Relaxed structures: Rb2AgPO4

Hydrostatic pressure was applied to Rb2AgPO4. The atoms and the lattice relaxed at each pressure.

Rb2AgPO4 (P21/m), at 3 GPa, relaxed in PBEsol (VASP):
{"group": "P2_1/m", "cell": {"a": 5.641, "b": 5.649, "c": 7.756, "beta": 91.97}, "sites": [["Ag", "2e", 0.3271, 0.25, 0.0075], ["O", "2e", 0.0041, 0.25, 0.1709], ["O", "2e", 0.2014, 0.75, 0.5431], ["O", "4f", 0.3875, 0.5268, 0.7951], ["P", "2e", 0.2381, 0.75, 0.7414], ["Rb", "2e", 0.1749, 0.75, 0.1926], ["Rb", "2e", 0.2909, 0.25, 0.4899]]}

Rb2AgPO4 (P21/m), at 6 GPa, relaxed in PBEsol (VASP):
{"group": "P2_1/m", "cell": {"a": 5.555, "b": 5.53, "c": 7.7, "beta": 91.86}, "sites": [["Ag", "2e", 0.3328, 0.25, 0.0079], ["O", "2e", 0.0033, 0.25, 0.1673], ["O", "2e", 0.1948, 0.75, 0.5407], ["O", "4f", 0.3913, 0.5225, 0.7898], ["P", "2e", 0.2381, 0.75, 0.7394], ["Rb", "2e", 0.1666, 0.75, 0.194], ["Rb", "2e", 0.2941, 0.25, 0.4863]]}

Rb2AgPO4 (P21/m), at 9 GPa, relaxed in PBEsol (VASP):
{"group": "P2_1/m", "cell": {"a": 5.485, "b": 5.433, "c": 7.655, "beta": 91.77}, "sites": [["Ag", "2e", 0.3376, 0.25, 0.0083], ["O", "2e", 0.0025, 0.25, 0.1643], ["O", "2e", 0.1899, 0.75, 0.5392], ["O", "4f", 0.3944, 0.5188, 0.7859], ["P", "2e", 0.2383, 0.75, 0.738], ["Rb", "2e", 0.1603, 0.75, 0.195], ["Rb", "2e", 0.2961, 0.25, 0.4836]]}
